Relaxed structures: AgLiWO4

The Li and W atoms of AgLiWO4 were arranged in different patterns on the sites that they share. All patterns used one cell of 21 atoms with 6 of these sites, and the atoms and the lattice relaxed.

AgLiWO4 (C2), I-4 order, relaxed in PBEsol (VASP):
{"group": "C2", "cell": {"a": 7.129, "b": 8.573, "c": 5.041, "beta": 134.99}, "sites": [["Ag", "2a", 0, 0, 0], ["Li", "2a", 0, 0.5, 0], ["O", "4c", 0.1727, 0.628, 0.4397], ["O", "4c", 0.2329, 0.872, 0.9056], ["W", "2b", 0, 0.75, 0.5]]}

AgLiWO4 (C2), C2 order, relaxed in r2SCAN (VASP):
{"group": "C2", "cell": {"a": 8.092, "b": 7.751, "c": 9.868, "beta": 108.79}, "sites": [["Ag", "2b", 0, 0.2248, 0.5], ["Ag", "4c", 0.2239, 0.9321, 0.8183], ["Li", "2a", 0, 0.7249, 0], ["Li", "4c", 0.0917, 0.3597, 0.837], ["O", "4c", 0.0078, 0.8784, 0.3651], ["O", "4c", 0.0796, 0.1816, 0.1981], ["O", "4c", 0.08, 0.4857, 0.6509], ["O", "4c", 0.087, 0.5023, 0.9877], ["O", "4c", 0.1659, 0.837, 0.1569], ["O", "4c", 0.2351, 0.638, 0.5137], ["W", "2b", 0, 0.685, 0.5], ["W", "4c", 0.1701, 0.993, 0.2942]]}
